Relaxed structures from a DFT study of interstitial Ar in Al2O3 (R-3c)

They can include metastable forms and reference structures, such as a clean host or a free molecule. Learned potentials proposed many of the starting structures, and made any amorphous part.

A periodic cell (Al32ArO48), relaxed in r2SCAN:
81
Lattice="-4.7595 -8.2436 0 -9.5189 0 0 -4.7595 -2.7479 -8.6638" pbc="T T T"
Al -14.297 -8.238 -8.41
Al -11.883 -4.121 -8.437
Al -7.128 -4.087 -8.396
Al -9.515 -8.232 -8.319
O -6.225 -5.564 -7.679
O -6.456 -2.52 -7.675
O -13.391 -9.584 -7.563
O -15.948 -8.377 -7.591
O -11.176 -8.308 -7.555
O -13.525 -6.733 -7.624
O -10.95 -5.474 -7.595
O -13.548 -4.219 -7.642
O -11.187 -2.648 -7.563
O -8.595 -9.616 -7.531
O -8.781 -6.739 -7.539
O -8.772 -4.205 -7.542
Al -4.823 -2.725 -6.796
Al -7.129 -6.896 -6.73
Al -11.884 -6.827 -6.736
Al -9.539 -2.715 -6.736
Al -14.301 -5.501 -6.468
Al -11.91 -9.566 -6.283
Al -16.691 -9.629 -6.232
Al -9.507 -5.479 -6.239
O -5.817 -3.895 -5.888
O -15.203 -6.992 -5.542
O -12.536 -5.581 -5.493
O -15.053 -9.739 -5.404
O -10.254 -9.7 -5.398
O -12.636 -8.102 -5.403
O -7.89 -8.137 -5.39
O -10.427 -6.854 -5.409
O -7.839 -5.61 -5.367
O -10.227 -3.998 -5.398
O -12.882 -2.791 -5.375
O -8.123 -2.646 -5.428
Al -7.225 -4.002 -4.716
Al -14.292 -8.265 -4.585
Al -9.54 -8.212 -4.569
Al -11.847 -4.1 -4.525
Ar -5.012 -5.114 -4.3
Al -11.887 -6.876 -4.085
Al -9.525 -2.718 -4.083
Al -7.203 -6.899 -4.015
Al -4.684 -2.62 -4.014
O -10.981 -8.267 -3.252
O -6.191 -8.249 -3.251
O -8.585 -4.107 -3.277
O -6.37 -2.932 -3.314
O -13.491 -7.02 -3.158
O -8.859 -6.968 -3.244
O -11.184 -5.374 -3.246
O -11.111 -2.813 -3.225
O -8.767 -1.264 -3.25
O -3.999 -1.184 -3.226
O -3.699 -3.892 -3.03
O -6.601 -5.638 -2.854
Al -9.533 -5.477 -2.405
Al -7.123 -1.399 -2.418
Al -2.357 -1.35 -2.376
Al -4.751 -5.556 -2.178
Al -14.243 -8.254 -1.913
Al -9.526 -8.218 -1.915
Al -7.153 -4.177 -1.916
Al -11.882 -4.071 -1.851
O -12.6 -8.37 -1.065
O -7.87 -8.316 -1.101
O -10.274 -6.759 -1.079
O -10.24 -4.228 -1.105
O -7.845 -2.647 -1.127
O -10.425 -1.353 -1.087
O -5.663 -1.384 -1.101
O -5.415 -6.793 -0.971
O -12.803 -5.473 -1.014
O -8.137 -5.468 -1.009
O -5.484 -4.235 -1.03
O -3.084 -2.573 -1.018
Al -7.154 -6.835 -0.27
Al -9.505 -2.743 -0.327
Al -11.894 -6.877 -0.217
Al -4.741 -2.732 -0.221

A periodic cell (Al32ArO48, charge +2), relaxed in r2SCAN:
81
Lattice="-4.7595 -8.2436 0 -9.5189 0 0 -4.7595 -2.7479 -8.6638" pbc="T T T"
Al -14.225 -8.222 -8.411
Al -9.558 -8.12 -8.378
Al -11.893 -4.131 -8.388
Al -7.162 -4.124 -8.413
O -13.355 -9.623 -7.601
O -8.578 -9.548 -7.592
O -11.177 -8.368 -7.61
O -13.541 -6.717 -7.583
O -8.781 -6.709 -7.552
O -6.217 -5.486 -7.563
O -13.556 -4.187 -7.606
O -8.807 -4.205 -7.596
O -11.179 -2.639 -7.565
O -6.41 -2.631 -7.615
O -15.856 -8.335 -7.501
O -10.991 -5.451 -7.537
Al -11.899 -6.867 -6.788
Al -9.508 -2.732 -6.75
Al -4.756 -2.701 -6.805
Al -7.138 -6.836 -6.734
Al -11.905 -9.619 -6.315
Al -14.293 -5.465 -6.261
Al -9.516 -5.477 -6.276
Al -16.665 -9.59 -6.2
O -10.258 -9.692 -5.462
O -12.618 -8.137 -5.507
O -12.832 -2.719 -5.457
O -15.011 -9.74 -5.42
O -7.893 -8.124 -5.414
O -10.445 -6.855 -5.45
O -15.212 -6.84 -5.373
O -12.648 -5.575 -5.401
O -7.887 -5.599 -5.428
O -10.23 -4.003 -5.413
O -5.524 -3.974 -5.421
O -8.077 -2.72 -5.439
Al -14.253 -8.266 -4.667
Al -9.549 -8.215 -4.592
Al -11.856 -4.093 -4.645
Al -7.24 -4.09 -4.613
Al -11.839 -6.891 -4.216
Al -4.798 -2.618 -4.197
Al -7.202 -6.972 -4.132
Al -9.529 -2.758 -4.105
O -13.436 -7.198 -3.411
O -6.241 -8.311 -3.271
O -10.984 -8.248 -3.291
O -8.835 -6.977 -3.262
O -3.613 -3.85 -3.29
O -6.412 -2.88 -3.259
O -4.074 -1.226 -3.276
O -6.739 -5.5 -3.185
O -11.229 -5.41 -3.217
Ar -5.011 -5.006 -3.214
O -8.63 -4.101 -3.238
O -11.144 -2.824 -3.24
O -8.791 -1.336 -3.247
Al -7.119 -1.374 -2.453
Al -9.525 -5.49 -2.402
Al -2.486 -1.393 -2.417
Al -14.435 -8.556 -2.005
Al -9.543 -8.208 -1.932
Al -13.387 -6.542 -1.878
Al -11.809 -4.034 -1.891
Al -7.166 -4.075 -1.825
O -12.695 -8.133 -1.183
O -7.873 -8.347 -1.117
O -5.422 -6.87 -1.126
O -10.247 -6.744 -1.061
O -8.069 -5.485 -1.06
O -10.211 -4.223 -1.067
O -3.15 -2.617 -1.083
O -7.895 -2.537 -1.072
O -10.512 -1.473 -1.053
O -5.74 -1.314 -1.087
O -12.663 -5.377 -0.924
O -5.586 -4.159 -0.922
Al -7.118 -6.878 -0.28
Al -9.525 -2.753 -0.2
Al -4.791 -2.701 -0.238
Al -11.755 -6.832 -0.043

A periodic cell (Al32ArO48, charge +2, atomic moments summing to 1.9 μB), relaxed in r2SCAN:
81
Lattice="-4.7595 -8.2436 0 -9.5189 0 0 -4.7595 -2.7479 -8.6638" pbc="T T T"
Al -14.31 -8.236 -8.42
Al -11.878 -4.117 -8.438
Al -7.144 -4.116 -8.411
Al -9.523 -8.22 -8.23
O -13.381 -9.574 -7.592
O -8.582 -9.604 -7.558
O -15.939 -8.343 -7.583
O -11.193 -8.316 -7.557
O -13.538 -6.746 -7.621
O -10.967 -5.486 -7.6
O -6.224 -5.525 -7.626
O -13.549 -4.224 -7.646
O -8.786 -4.216 -7.567
O -11.169 -2.63 -7.592
O -6.469 -2.596 -7.593
O -8.784 -6.727 -7.542
Al -9.532 -2.71 -6.773
Al -4.789 -2.734 -6.827
Al -7.126 -6.863 -6.737
Al -11.908 -6.826 -6.733
Al -14.293 -5.477 -6.423
Al -16.667 -9.598 -6.265
Al -11.922 -9.546 -6.274
Al -9.509 -5.466 -6.262
O -5.622 -3.906 -5.672
O -12.636 -5.549 -5.461
O -12.844 -2.73 -5.457
O -8.119 -2.635 -5.453
O -15.04 -9.718 -5.414
O -10.265 -9.647 -5.439
O -12.651 -8.082 -5.395
O -7.9 -8.111 -5.428
O -15.201 -6.879 -5.437
O -10.463 -6.813 -5.413
O -7.83 -5.58 -5.372
O -10.216 -3.981 -5.424
Al -11.834 -4.077 -4.65
Al -7.239 -3.968 -4.744
Al -14.291 -8.266 -4.563
Al -9.559 -8.169 -4.583
Al -4.748 -2.529 -4.178
Al -7.224 -6.97 -4.099
Al -11.906 -6.88 -4.063
Al -9.519 -2.72 -4.112
Ar -4.958 -5.102 -3.933
O -10.984 -8.254 -3.256
O -6.206 -8.261 -3.251
O -8.852 -6.954 -3.267
O -11.222 -5.343 -3.261
O -8.569 -4.11 -3.293
O -6.37 -2.938 -3.318
O -4.017 -1.167 -3.266
O -3.57 -3.671 -3.226
O -11.132 -2.81 -3.216
O -8.776 -1.299 -3.246
O -13.501 -7.095 -3.108
O -6.658 -5.71 -2.814
Al -9.541 -5.474 -2.438
Al -7.117 -1.39 -2.418
Al -2.394 -1.342 -2.381
Al -4.779 -5.791 -1.995
Al -14.246 -8.368 -1.896
Al -9.534 -8.223 -1.924
Al -11.845 -4.099 -1.856
Al -7.152 -4.096 -1.905
O -12.598 -8.386 -1.064
O -7.883 -8.344 -1.093
O -10.26 -6.742 -1.094
O -8.048 -5.5 -1.094
O -5.461 -4.293 -1.083
O -10.206 -4.241 -1.102
O -7.85 -2.636 -1.115
O -3.102 -2.623 -1.054
O -10.455 -1.402 -1.079
O -5.664 -1.4 -1.119
O -12.799 -5.479 -1.047
O -5.456 -6.924 -0.894
Al -9.501 -2.749 -0.296
Al -11.886 -6.89 -0.23
Al -7.175 -6.895 -0.208
Al -4.751 -2.745 -0.242

A periodic cell (Al32ArO48, charge +4), relaxed in r2SCAN:
81
Lattice="-4.7595 -8.2436 0 -9.5189 0 0 -4.7595 -2.7479 -8.6638" pbc="T T T"
Al -7.146 -4.182 -8.623
Al -9.54 -8.272 -8.373
Al -11.89 -4.143 -8.374
Al -14.331 -8.273 -8.307
O -13.371 -9.645 -7.567
O -8.63 -9.643 -7.588
O -15.983 -8.366 -7.568
O -11.217 -8.393 -7.58
O -13.587 -6.768 -7.577
O -8.823 -6.774 -7.563
O -10.984 -5.533 -7.577
O -13.556 -4.292 -7.635
O -11.224 -2.649 -7.568
O -6.324 -5.425 -7.49
O -8.687 -4.236 -7.496
O -6.48 -2.79 -7.497
Al -4.725 -2.785 -6.799
Al -9.585 -2.742 -6.815
Al -11.921 -6.889 -6.711
Al -7.19 -6.92 -6.735
Al -16.706 -9.599 -6.267
Al -9.601 -5.556 -6.251
Al -14.234 -5.529 -6.258
Al -11.925 -9.563 -6.215
Al -7.142 -4.118 -6.067
O -15.048 -9.615 -5.486
O -10.298 -3.979 -5.484
O -5.437 -4.017 -5.501
O -12.793 -2.775 -5.462
O -10.254 -9.752 -5.443
O -12.666 -8.121 -5.403
O -7.906 -8.128 -5.407
O -10.474 -6.901 -5.384
O -15.247 -6.815 -5.396
O -12.625 -5.637 -5.416
O -7.913 -5.617 -5.433
O -8.111 -2.724 -5.439
Al -9.549 -8.275 -4.565
Al -14.315 -8.142 -4.579
Al -11.904 -4.172 -4.593
Al -9.689 -2.49 -4.285
Al -4.617 -2.756 -4.235
Al -11.926 -6.924 -4.082
Al -7.204 -6.87 -4.117
Ar -8.918 -4.352 -3.423
O -6.802 -3.817 -3.433
O -6.237 -8.227 -3.265
O -3.845 -4.148 -3.273
O -11.185 -2.869 -3.301
O -8.806 -1.299 -3.265
O -4.023 -1.286 -3.28
O -11.002 -8.312 -3.223
O -13.565 -7.015 -3.226
O -8.838 -7.019 -3.204
O -11.247 -5.462 -3.196
O -6.085 -2.716 -3.165
O -6.387 -5.48 -2.96
Al -2.39 -1.387 -2.49
Al -4.635 -5.532 -2.35
Al -7.214 -1.334 -2.32
Al -9.793 -5.837 -2.171
Al -9.53 -8.392 -1.915
Al -14.326 -8.268 -1.929
Al -11.924 -4.137 -1.925
Al -7.1 -4.319 -1.511
O -7.878 -2.752 -1.167
O -12.686 -8.422 -1.062
O -7.878 -8.409 -1.095
O -12.828 -5.533 -1.06
O -10.299 -4.311 -1.051
O -3.14 -2.673 -1.109
O -10.453 -1.443 -1.124
O -10.317 -6.952 -0.971
O -5.54 -6.814 -1.037
O -8.185 -5.6 -1.024
O -5.436 -4.276 -1.019
O -5.699 -1.431 -1.009
Al -9.511 -2.789 -0.268
Al -7.201 -6.95 -0.198
Al -11.97 -6.931 -0.213
Al -4.748 -2.796 -0.21

A periodic cell (Al32ArO48, charge -2), relaxed in r2SCAN:
81
Lattice="-4.7595 -8.2436 0 -9.5189 0 0 -4.7595 -2.7479 -8.6638" pbc="T T T"
Al -14.307 -8.253 -8.444
Al -11.906 -4.14 -8.352
Al -9.549 -8.246 -8.344
Al -7.042 -4.105 -8.195
O -6.32 -5.877 -7.918
O -11.199 -10.636 -7.693
O -13.41 -9.571 -7.57
O -15.954 -8.45 -7.581
O -11.215 -8.251 -7.577
O -13.531 -6.784 -7.601
O -10.917 -5.47 -7.574
O -13.576 -4.286 -7.585
O -8.627 -9.645 -7.526
O -8.819 -6.768 -7.542
O -8.747 -4.216 -7.507
O -11.198 -2.666 -7.503
Al -7.235 -7.024 -6.744
Al -11.866 -6.798 -6.717
Al -14.573 -5.642 -6.685
Al -4.876 -2.768 -6.664
Al -9.516 -2.717 -6.709
O -6.133 -4.192 -6.471
Al -11.914 -9.504 -6.299
Al -16.705 -9.694 -6.203
Al -9.505 -5.491 -6.194
O -15.31 -7.068 -5.569
O -10.293 -9.617 -5.455
O -15.037 -9.737 -5.374
O -7.894 -8.201 -5.383
O -12.65 -8.059 -5.39
O -10.316 -6.924 -5.382
O -12.151 -5.577 -5.437
O -7.856 -5.649 -5.364
O -10.155 -3.965 -5.36
O -12.867 -2.817 -5.379
O -8.081 -2.61 -5.434
Al -6.98 -3.973 -4.891
Ar -14.223 -5.197 -4.756
Al -14.299 -8.25 -4.569
Al -9.504 -8.273 -4.535
Al -11.806 -4.068 -4.517
Al -11.816 -6.831 -4.087
Al -9.456 -2.723 -4.064
Al -7.165 -6.835 -4.048
Al -4.967 -2.724 -3.913
O -10.979 -8.203 -3.193
O -6.215 -8.222 -3.228
O -13.502 -6.975 -3.174
O -8.794 -6.967 -3.214
O -11.134 -5.354 -3.195
O -8.547 -4.068 -3.236
O -11.129 -2.806 -3.213
O -8.793 -1.223 -3.205
O -4.055 -1.231 -3.217
O -6.424 -5.478 -3.047
O -3.78 -4.029 -3.019
O -6.355 -2.662 -2.82
Al -9.474 -5.455 -2.425
Al -7.173 -1.253 -2.287
Al -2.415 -1.348 -2.336
Al -4.74 -5.473 -2.248
Al -7.11 -4.075 -1.961
Al -14.297 -8.201 -1.907
Al -9.522 -8.21 -1.878
Al -11.9 -4.091 -1.849
O -10.204 -4.259 -1.158
O -7.873 -8.299 -1.094
O -10.267 -6.748 -1.054
O -8.08 -5.46 -1.072
O -3.126 -2.57 -1.057
O -12.66 -8.333 -1.018
O -5.455 -6.738 -1.03
O -12.798 -5.487 -0.994
O -5.478 -4.232 -0.992
O -7.881 -2.608 -1.016
O -10.448 -1.333 -1.047
O -5.663 -1.251 -0.929
Al -9.529 -2.762 -0.414
Al -7.161 -6.815 -0.284
Al -11.91 -6.881 -0.182
Al -4.745 -2.702 -0.212

A periodic cell (Al32ArO48, charge -1, atomic moments summing to 0.5 μB), relaxed in r2SCAN:
81
Lattice="-4.7595 -8.2436 0 -9.5189 0 0 -4.7595 -2.7479 -8.6638" pbc="T T T"
Al -14.302 -8.253 -8.428
Al -9.541 -8.245 -8.351
Al -11.902 -4.138 -8.382
Al -7.062 -4.102 -8.208
O -6.299 -5.787 -7.849
O -11.191 -10.672 -7.696
O -13.397 -9.58 -7.561
O -15.953 -8.43 -7.581
O -11.196 -8.281 -7.567
O -13.534 -6.769 -7.603
O -8.811 -6.765 -7.553
O -10.926 -5.473 -7.59
O -13.581 -4.274 -7.599
O -8.624 -9.647 -7.53
O -8.757 -4.211 -7.514
O -11.191 -2.668 -7.524
Al -7.218 -6.994 -6.736
Al -11.866 -6.818 -6.73
Al -4.863 -2.767 -6.711
Al -9.516 -2.721 -6.705
Al -14.533 -5.6 -6.625
Al -11.911 -9.538 -6.278
O -6.094 -4.12 -6.27
Al -16.699 -9.684 -6.212
Al -9.514 -5.496 -6.211
O -15.288 -7.022 -5.539
O -12.199 -5.596 -5.461
O -15.039 -9.736 -5.382
O -10.28 -9.707 -5.405
O -7.895 -8.197 -5.388
O -12.645 -8.082 -5.392
O -10.334 -6.933 -5.403
O -7.878 -5.653 -5.365
O -10.167 -3.972 -5.373
O -12.872 -2.818 -5.361
O -8.077 -2.634 -5.397
Ar -4.699 -5.114 -4.678
Al -7.101 -4.025 -4.711
Al -14.296 -8.244 -4.569
Al -9.512 -8.263 -4.543
Al -11.788 -4.09 -4.528
Al -7.174 -6.856 -4.057
Al -11.83 -6.846 -4.098
Al -9.486 -2.705 -4.063
Al -4.814 -2.669 -3.916
O -8.572 -4.086 -3.262
O -10.974 -8.224 -3.215
O -6.215 -8.211 -3.227
O -13.504 -6.968 -3.181
O -8.803 -6.965 -3.221
O -11.153 -5.357 -3.206
O -11.133 -2.808 -3.212
O -8.796 -1.221 -3.214
O -4.027 -1.21 -3.204
O -6.465 -5.424 -3.103
O -6.441 -2.762 -3.078
O -3.783 -3.974 -2.968
Al -9.496 -5.467 -2.419
Al -4.742 -5.467 -2.25
Al -7.156 -1.304 -2.34
Al -2.385 -1.335 -2.318
Al -14.279 -8.201 -1.912
Al -9.518 -8.208 -1.887
Al -7.131 -4.094 -1.935
Al -11.892 -4.078 -1.836
O -7.878 -8.3 -1.085
O -10.266 -6.752 -1.057
O -5.466 -6.725 -1.05
O -8.083 -5.464 -1.068
O -10.21 -4.253 -1.138
O -7.869 -2.619 -1.057
O -10.432 -1.328 -1.054
O -12.639 -8.346 -1.036
O -12.805 -5.483 -0.996
O -5.498 -4.214 -1.017
O -3.102 -2.559 -1.029
O -5.673 -1.321 -1.023
Al -9.52 -2.755 -0.388
Al -7.161 -6.824 -0.275
Al -11.906 -6.881 -0.194
Al -4.736 -2.711 -0.211

A periodic cell (Al32ArO48, charge +1, atomic moments summing to 0.9 μB), relaxed in r2SCAN:
81
Lattice="-4.7595 -8.2436 0 -9.5189 0 0 -4.7595 -2.7479 -8.6638" pbc="T T T"
Al -14.285 -8.283 -8.439
Al -9.5 -8.236 -8.352
Al -11.887 -4.13 -8.414
Al -7.118 -4.124 -8.386
O -13.434 -6.827 -7.688
O -6.169 -5.596 -7.652
O -13.365 -9.61 -7.566
O -15.928 -8.384 -7.583
O -11.144 -8.36 -7.55
O -10.936 -5.482 -7.585
O -13.559 -4.268 -7.567
O -6.409 -2.561 -7.649
O -8.583 -9.617 -7.534
O -8.77 -6.747 -7.542
O -8.753 -4.215 -7.525
O -11.191 -2.655 -7.545
Al -4.771 -2.715 -6.776
Al -11.802 -6.88 -6.742
Al -7.13 -6.911 -6.726
Al -9.537 -2.723 -6.723
Al -14.174 -5.739 -6.541
Al -16.684 -9.625 -6.226
Al -11.906 -9.579 -6.237
Al -9.495 -5.484 -6.239
O -6.129 -3.745 -5.984
O -15.175 -6.982 -5.522
O -12.505 -5.647 -5.498
O -15.07 -9.728 -5.382
O -10.233 -9.711 -5.363
O -12.625 -8.117 -5.394
O -7.873 -8.136 -5.384
O -10.403 -6.868 -5.41
O -7.851 -5.618 -5.356
O -10.233 -4.003 -5.395
O -12.914 -2.814 -5.358
O -8.169 -2.626 -5.382
Ar -5.026 -4.855 -4.662
Al -14.284 -8.255 -4.567
Al -9.519 -8.2 -4.554
Al -7.356 -4.015 -4.592
Al -11.839 -4.131 -4.546
Al -11.892 -6.878 -4.087
Al -9.573 -2.682 -4.066
Al -7.177 -6.878 -4.027
Al -4.684 -2.577 -3.927
O -6.389 -2.891 -3.293
O -10.977 -8.249 -3.236
O -6.201 -8.224 -3.231
O -8.828 -6.958 -3.232
O -13.547 -6.931 -3.228
O -11.19 -5.375 -3.248
O -8.633 -4.077 -3.239
O -11.173 -2.826 -3.223
O -8.789 -1.23 -3.227
O -3.984 -1.167 -3.189
O -6.507 -5.485 -3.03
O -3.791 -3.994 -3.017
Al -9.538 -5.484 -2.406
Al -7.134 -1.37 -2.399
Al -2.35 -1.334 -2.35
Al -4.753 -5.502 -2.236
Al -14.259 -8.219 -1.913
Al -9.514 -8.216 -1.89
Al -7.139 -4.155 -1.893
Al -11.898 -4.094 -1.857
O -12.622 -8.36 -1.055
O -7.86 -8.33 -1.067
O -10.267 -6.763 -1.069
O -8.097 -5.503 -1.067
O -10.242 -4.245 -1.107
O -7.848 -2.633 -1.11
O -10.421 -1.354 -1.08
O -5.666 -1.377 -1.083
O -5.453 -6.766 -1.014
O -12.808 -5.49 -1.014
O -5.496 -4.228 -1.015
O -3.08 -2.595 -1.015
Al -9.511 -2.753 -0.36
Al -7.151 -6.842 -0.251
Al -11.894 -6.88 -0.212
Al -4.74 -2.733 -0.212

A periodic cell (Al32ArO48, charge +3, atomic moments summing to 0.9 μB), relaxed in r2SCAN:
81
Lattice="-4.7595 -8.2436 0 -9.5189 0 0 -4.7595 -2.7479 -8.6638" pbc="T T T"
Al -7.145 -4.185 -8.592
Al -9.544 -8.293 -8.393
Al -11.886 -4.151 -8.386
Al -14.324 -8.273 -8.32
O -13.368 -9.644 -7.573
O -8.614 -9.641 -7.575
O -15.977 -8.369 -7.574
O -11.218 -8.393 -7.581
O -13.587 -6.771 -7.577
O -8.825 -6.787 -7.575
O -10.984 -5.537 -7.576
O -13.552 -4.291 -7.631
O -11.227 -2.653 -7.563
O -6.319 -5.441 -7.481
O -8.696 -4.242 -7.492
O -6.481 -2.794 -7.473
Al -4.72 -2.78 -6.792
Al -9.584 -2.74 -6.817
Al -11.919 -6.894 -6.721
Al -7.191 -6.929 -6.726
Al -16.707 -9.602 -6.261
Al -9.598 -5.555 -6.262
Al -14.238 -5.534 -6.261
Al -11.919 -9.563 -6.222
Al -7.133 -4.112 -6.019
O -10.24 -9.736 -5.465
O -15.049 -9.625 -5.485
O -10.302 -3.984 -5.479
O -5.426 -4.017 -5.49
O -8.129 -2.717 -5.453
O -12.666 -8.124 -5.405
O -7.9 -8.129 -5.399
O -10.472 -6.896 -5.39
O -15.238 -6.828 -5.402
O -12.627 -5.637 -5.416
O -7.912 -5.627 -5.445
O -12.799 -2.771 -5.444
Al -9.546 -8.266 -4.56
Al -14.314 -8.157 -4.571
Al -11.915 -4.168 -4.586
Al -9.683 -2.504 -4.276
Al -4.649 -2.755 -4.207
Al -11.928 -6.917 -4.082
Al -7.182 -6.873 -4.074
Ar -8.89 -4.379 -3.446
O -6.8 -3.673 -3.41
O -6.226 -8.275 -3.262
O -3.861 -4.151 -3.27
O -11.181 -2.882 -3.297
O -8.809 -1.303 -3.263
O -4.006 -1.274 -3.279
O -11 -8.26 -3.207
O -13.566 -7.025 -3.227
O -8.846 -7.022 -3.2
O -11.248 -5.454 -3.201
O -6.103 -2.498 -3.19
O -6.431 -5.641 -2.95
Al -2.385 -1.401 -2.479
Al -4.706 -5.546 -2.382
Al -7.215 -1.318 -2.332
Al -9.789 -5.823 -2.178
Al -9.522 -8.383 -1.912
Al -14.331 -8.274 -1.915
Al -11.947 -4.15 -1.927
Al -7.08 -4.336 -1.667
O -7.862 -2.753 -1.16
O -12.683 -8.423 -1.06
O -7.869 -8.41 -1.084
O -12.84 -5.545 -1.076
O -10.306 -4.306 -1.059
O -3.142 -2.674 -1.103
O -10.455 -1.456 -1.11
O -10.315 -6.937 -0.968
O -5.515 -6.858 -0.975
O -8.188 -5.577 -1.032
O -5.448 -4.292 -1.04
O -5.681 -1.408 -0.983
Al -9.491 -2.798 -0.279
Al -11.972 -6.93 -0.212
Al -7.197 -6.93 -0.215
Al -4.764 -2.811 -0.226

A periodic cell (Al32ArO48, charge +4), relaxed in r2SCAN:
81
Lattice="-4.7595 -8.2436 0 -9.5189 0 0 -4.7595 -2.7479 -8.6638" pbc="T T T"
Al -9.492 -8.271 -8.63
Al -11.883 -4.148 -8.381
Al -14.256 -8.271 -8.325
Al -7.108 -4.192 -8.301
O -13.529 -6.801 -7.557
O -10.945 -5.51 -7.632
O -13.515 -4.294 -7.562
O -11.155 -2.657 -7.552
O -6.399 -2.681 -7.557
O -13.317 -9.672 -7.542
O -8.661 -9.567 -7.491
O -15.917 -8.408 -7.524
O -11.028 -8.393 -7.518
O -8.796 -6.924 -7.511
O -6.191 -5.566 -7.548
O -8.774 -4.298 -7.546
Al -11.903 -6.857 -6.791
Al -4.755 -2.846 -6.799
Al -7.082 -6.921 -6.722
Al -9.505 -2.794 -6.677
Al -9.533 -5.464 -6.258
Al -16.576 -9.698 -6.202
Al -11.943 -9.719 -6.196
Al -14.268 -5.588 -6.241
Al -9.528 -8.303 -6.103
O -10.501 -6.857 -5.632
O -5.574 -4.149 -5.474
O -14.965 -9.783 -5.365
O -10.257 -9.826 -5.446
O -12.573 -8.185 -5.38
O -7.856 -8.212 -5.415
O -15.185 -6.951 -5.386
O -7.919 -5.733 -5.365
O -12.626 -5.634 -5.41
O -10.247 -4.035 -5.394
O -12.845 -2.823 -5.421
O -8.065 -2.839 -5.379
Al -7.218 -4.25 -4.557
Al -11.873 -4.154 -4.565
Al -14.219 -8.302 -4.548
Al -4.888 -3.071 -4.28
Al -7.078 -6.974 -4.11
Al -11.913 -6.833 -4.146
Al -9.485 -2.789 -4.053
O -9.807 -7.584 -3.805
O -13.515 -7.025 -3.25
O -3.835 -4.171 -3.276
O -6.375 -2.917 -3.26
Ar -3.943 -1.368 -3.276
O -6.184 -8.313 -3.2
O -6.424 -5.463 -3.25
O -11.136 -5.405 -3.241
O -8.578 -4.173 -3.208
O -11.125 -2.892 -3.197
O -8.717 -1.298 -3.211
O -10.938 -8.069 -2.997
O -8.752 -7.052 -2.918
Al -4.748 -5.551 -2.483
Al -9.544 -5.406 -2.285
Al -7.116 -1.516 -2.343
Al -2.02 -1.461 -2.183
Al -14.153 -8.243 -1.906
Al -11.889 -4.165 -1.91
Al -7.112 -4.2 -1.906
Al -9.485 -8.166 -1.379
O -5.453 -6.802 -1.093
O -12.79 -5.544 -1.095
O -5.445 -4.267 -1.117
O -7.806 -2.693 -1.063
O -5.615 -1.414 -1.072
O -12.538 -8.374 -1.048
O -7.781 -8.44 -0.996
O -8.017 -5.552 -1.02
O -10.234 -4.239 -1.037
O -3.047 -2.678 -1.036
O -10.284 -1.377 -0.978
O -10.247 -6.687 -0.943
Al -11.889 -6.858 -0.173
Al -7.062 -6.921 -0.184
Al -9.45 -2.802 -0.203
Al -4.738 -2.804 -0.226

A periodic cell (Al32ArO48), relaxed in r2SCAN:
81
Lattice="-4.7595 -8.2436 0 -9.5189 0 0 -4.7595 -2.7479 -8.6638" pbc="T T T"
Al -9.535 -8.257 -8.429
Al -11.899 -4.105 -8.422
Al -7.123 -4.136 -8.426
Al -14.277 -8.248 -8.324
O -13.362 -9.636 -7.553
O -8.617 -9.605 -7.567
O -11.191 -8.399 -7.62
O -15.936 -8.349 -7.556
O -13.536 -6.76 -7.558
O -8.77 -6.754 -7.641
O -10.981 -5.529 -7.644
O -6.162 -5.499 -7.634
O -13.527 -4.223 -7.563
O -8.81 -4.223 -7.64
O -6.414 -2.662 -7.563
O -11.197 -2.592 -7.63
Al -11.893 -6.915 -6.757
Al -7.103 -6.847 -6.77
Al -9.564 -2.741 -6.759
Al -4.758 -2.748 -6.738
Al -9.529 -5.504 -6.483
Al -16.667 -9.6 -6.254
Al -11.913 -9.642 -6.251
Al -14.257 -5.501 -6.258
O -10.478 -7.052 -5.589
O -7.648 -5.541 -5.631
O -10.431 -3.889 -5.632
O -10.274 -9.768 -5.413
O -15.013 -9.701 -5.409
O -12.651 -8.16 -5.413
O -7.88 -8.101 -5.4
O -15.162 -6.888 -5.416
O -12.6 -5.623 -5.4
O -5.435 -4.013 -5.415
O -8.093 -2.784 -5.392
O -12.844 -2.705 -5.414
Al -9.535 -8.309 -4.583
Al -14.275 -8.244 -4.572
Al -11.953 -4.08 -4.596
Al -7.06 -4.103 -4.597
Ar -9.459 -5.443 -4.327
Al -11.961 -6.892 -4.074
Al -7.087 -6.924 -4.081
Al -9.5 -2.67 -4.057
Al -4.757 -2.747 -4.09
O -6.195 -8.288 -3.25
O -10.954 -8.223 -3.262
O -13.596 -6.975 -3.251
O -6.456 -5.375 -3.27
O -3.871 -4.115 -3.252
O -11.162 -2.896 -3.268
O -6.381 -2.836 -3.251
O -4.023 -1.302 -3.248
O -8.762 -1.213 -3.248
O -8.641 -7.129 -3.062
O -11.357 -5.455 -3.068
O -8.569 -3.882 -3.009
Al -4.787 -5.495 -2.412
Al -7.125 -1.357 -2.406
Al -2.37 -1.397 -2.409
Al -9.528 -5.501 -2.177
Al -9.478 -8.264 -1.9
Al -14.277 -8.242 -1.926
Al -11.933 -4.152 -1.907
Al -7.149 -4.077 -1.895
O -12.626 -8.332 -1.098
O -5.513 -6.77 -1.098
O -5.501 -4.24 -1.109
O -3.101 -2.652 -1.108
O -10.42 -1.389 -1.101
O -5.675 -1.365 -1.105
O -7.842 -8.401 -1.036
O -10.23 -6.779 -1.024
O -12.869 -5.5 -1.041
O -8.06 -5.478 -1.024
O -10.277 -4.251 -1.019
O -7.838 -2.59 -1.026
Al -4.76 -2.752 -0.337
Al -11.917 -6.863 -0.238
Al -7.14 -6.891 -0.234
Al -9.502 -2.742 -0.241
